Relaxed structures: TiWN2

Hydrostatic pressure was applied to TiWN2. The atoms and the lattice relaxed at each pressure.

TiWN2 (R-3m), at 4 GPa, relaxed in PBEsol (VASP):
{"group": "R-3m", "cell": {"a": 2.969, "c": 14.967}, "sites": [["N", "6c", 0, 0, 0.2461], ["Ti", "3b", 0, 0, 0.5], ["W", "3a", 0, 0, 0]]}

TiWN2 (R-3m), at 8 GPa, relaxed in PBEsol (VASP):
{"group": "R-3m", "cell": {"a": 2.958, "c": 14.916}, "sites": [["N", "6c", 0, 0, 0.246], ["Ti", "3b", 0, 0, 0.5], ["W", "3a", 0, 0, 0]]}

TiWN2 (R-3m), at 16 GPa, relaxed in PBEsol (VASP):
{"group": "R-3m", "cell": {"a": 2.938, "c": 14.818}, "sites": [["N", "6c", 0, 0, 0.2458], ["Ti", "3b", 0, 0, 0.5], ["W", "3a", 0, 0, 0]]}
